Relaxed structures: C7H9N

Hydrostatic pressure was applied to C7H9N. The atoms and the lattice relaxed at each pressure.

C7H9N (C2/c), relaxed in HSE06+D3 (VASP) (doubtful: two programs disagree under rVV10):
{"group": "C2/c", "cell": {"a": 13.33, "b": 6.209, "c": 9.504, "beta": 129.36}, "sites": [["C", "4e", 0, 0.3891, 0.25], ["C", "8f", 0.0827, 0.2756, 0.9032], ["C", "8f", 0.0879, 0.4995, 0.9121], ["C", "8f", 0.1831, 0.3868, 0.5895], ["H", "4e", 0, 0.2139, 0.25], ["H", "8f", 0.1485, 0.1811, 0.0261], ["H", "8f", 0.161, 0.4166, 0.6805], ["H", "8f", 0.18, 0.2135, 0.5697], ["H", "8f", 0.2179, 0.0576, 0.3415], ["N", "4e", 0, 0.1651, 0.75]]}

C7H9N (C2/c), relaxed in rVV10 (our DFT code) (doubtful: two programs disagree under rVV10):
{"group": "C2/c", "cell": {"a": 13.011, "b": 6.212, "c": 9.343, "beta": 128.5}, "sites": [["C", "4e", 0, 0.3883, 0.25], ["C", "8f", 0.0838, 0.2737, 0.9053], ["C", "8f", 0.0891, 0.4994, 0.9138], ["C", "8f", 0.1859, 0.3858, 0.593], ["H", "4e", 0, 0.2119, 0.25], ["H", "8f", 0.1502, 0.1787, 0.0296], ["H", "8f", 0.1648, 0.4191, 0.688], ["H", "8f", 0.181, 0.211, 0.5731], ["H", "8f", 0.2128, 0.0609, 0.3401], ["N", "4e", 0, 0.1616, 0.75]]}

C7H9N (C2/c), relaxed in r2SCAN+D3(BJ) (our DFT code) (doubtful: two programs disagree under rVV10):
{"group": "C2/c", "cell": {"a": 12.966, "b": 6.228, "c": 9.298, "beta": 128.18}, "sites": [["C", "4e", 0, 0.3873, 0.25], ["C", "8f", 0.0835, 0.2775, 0.9038], ["C", "8f", 0.0888, 0.4988, 0.4126], ["C", "8f", 0.185, 0.3858, 0.5908], ["H", "4e", 0, 0.2127, 0.25], ["H", "8f", 0.1499, 0.1836, 0.0273], ["H", "8f", 0.1627, 0.4173, 0.6845], ["H", "8f", 0.1815, 0.2128, 0.5713], ["H", "8f", 0.2149, 0.0589, 0.3425], ["N", "4e", 0, 0.1668, 0.75]]}

C7H9N (C2/c), at 1.5 GPa, relaxed in HSE06+D3 (VASP):
{"group": "C2/c", "cell": {"a": 12.601, "b": 6.057, "c": 9.06, "beta": 127.77}, "sites": [["C", "4e", 0, 0.3861, 0.25], ["C", "8f", 0.0835, 0.2708, 0.9071], ["C", "8f", 0.0895, 0.4999, 0.4159], ["C", "8f", 0.1865, 0.383, 0.5966], ["H", "4e", 0, 0.2066, 0.25], ["H", "8f", 0.1492, 0.1739, 0.0331], ["H", "8f", 0.1668, 0.4228, 0.6952], ["H", "8f", 0.178, 0.205, 0.5769], ["H", "8f", 0.2101, 0.0689, 0.3392], ["N", "4e", 0, 0.1581, 0.75]]}

C7H9N (C2/c), at 1.5 GPa, relaxed in rVV10 (our DFT code):
{"group": "C2/c", "cell": {"a": 12.406, "b": 6.078, "c": 8.952, "beta": 126.91}, "sites": [["C", "4e", 0, 0.3855, 0.25], ["C", "8f", 0.0837, 0.2699, 0.9087], ["C", "8f", 0.0899, 0.4998, 0.417], ["C", "8f", 0.1881, 0.3821, 0.5986], ["H", "4e", 0, 0.2054, 0.25], ["H", "8f", 0.1492, 0.1726, 0.0356], ["H", "8f", 0.1711, 0.427, 0.7016], ["H", "8f", 0.1769, 0.2033, 0.5796], ["H", "8f", 0.2071, 0.074, 0.3413], ["N", "4e", 0, 0.1558, 0.75]]}

C7H9N (C2/c), at 1.5 GPa, relaxed in r2SCAN+D3(BJ) (our DFT code):
{"group": "C2/c", "cell": {"a": 12.344, "b": 6.071, "c": 8.886, "beta": 126.62}, "sites": [["C", "4e", 0, 0.383, 0.25], ["C", "8f", 0.0839, 0.2738, 0.9076], ["C", "8f", 0.0899, 0.497, 0.4161], ["C", "8f", 0.1878, 0.3808, 0.5974], ["H", "4e", 0, 0.2039, 0.25], ["H", "8f", 0.1499, 0.1773, 0.034], ["H", "8f", 0.1676, 0.4206, 0.6981], ["H", "8f", 0.1801, 0.2031, 0.5781], ["H", "8f", 0.2085, 0.0694, 0.3406], ["N", "4e", 0, 0.1608, 0.75]]}

C7H9N (C2/c), at 3 GPa, relaxed in HSE06+D3 (VASP):
{"group": "C2/c", "cell": {"a": 12.192, "b": 5.966, "c": 8.779, "beta": 126.71}, "sites": [["C", "4e", 0, 0.3843, 0.25], ["C", "8f", 0.0841, 0.268, 0.9098], ["C", "8f", 0.0907, 0.4996, 0.4182], ["C", "8f", 0.1893, 0.3807, 0.601], ["H", "4e", 0, 0.2023, 0.25], ["H", "8f", 0.1496, 0.1695, 0.0377], ["H", "8f", 0.1671, 0.4168, 0.7016], ["H", "8f", 0.1829, 0.2004, 0.58], ["H", "8f", 0.2057, 0.066, 0.3339], ["N", "4e", 0, 0.154, 0.75]]}

C7H9N (C2/c), at 3 GPa, relaxed in rVV10 (our DFT code):
{"group": "C2/c", "cell": {"a": 12.105, "b": 5.992, "c": 8.753, "beta": 126.39}, "sites": [["C", "4e", 0, 0.383, 0.25], ["C", "8f", 0.0849, 0.268, 0.9112], ["C", "8f", 0.0916, 0.4985, 0.4194], ["C", "8f", 0.1911, 0.3789, 0.6029], ["H", "4e", 0, 0.2005, 0.25], ["H", "8f", 0.1508, 0.1691, 0.0397], ["H", "8f", 0.1681, 0.4132, 0.7044], ["H", "8f", 0.1854, 0.1982, 0.5813], ["H", "8f", 0.203, 0.0662, 0.331], ["N", "4e", 0, 0.1529, 0.75]]}

C7H9N (C2/c), at 6 GPa, relaxed in HSE06+D3 (VASP):
{"group": "C2/c", "cell": {"a": 11.65, "b": 5.845, "c": 8.459, "beta": 125.41}, "sites": [["C", "4e", 0, 0.3825, 0.25], ["C", "8f", 0.0842, 0.2638, 0.9133], ["C", "8f", 0.0919, 0.4995, 0.4213], ["C", "8f", 0.1921, 0.3774, 0.6059], ["H", "4e", 0, 0.1969, 0.25], ["H", "8f", 0.1486, 0.163, 0.0436], ["H", "8f", 0.1694, 0.4158, 0.7108], ["H", "8f", 0.1841, 0.1937, 0.584], ["H", "8f", 0.1997, 0.0701, 0.3306], ["N", "4e", 0, 0.1484, 0.75]]}

C7H9N (C2/c), at 6 GPa, relaxed in rVV10 (our DFT code):
{"group": "C2/c", "cell": {"a": 11.642, "b": 5.877, "c": 8.477, "beta": 125.25}, "sites": [["C", "4e", 0, 0.3815, 0.25], ["C", "8f", 0.0849, 0.2637, 0.9143], ["C", "8f", 0.0926, 0.4987, 0.422], ["C", "8f", 0.1935, 0.3758, 0.6069], ["H", "4e", 0, 0.1957, 0.25], ["H", "8f", 0.1498, 0.1625, 0.0447], ["H", "8f", 0.1699, 0.4115, 0.7118], ["H", "8f", 0.1869, 0.1919, 0.5843], ["H", "8f", 0.1978, 0.0694, 0.3281], ["N", "4e", 0, 0.1471, 0.75]]}
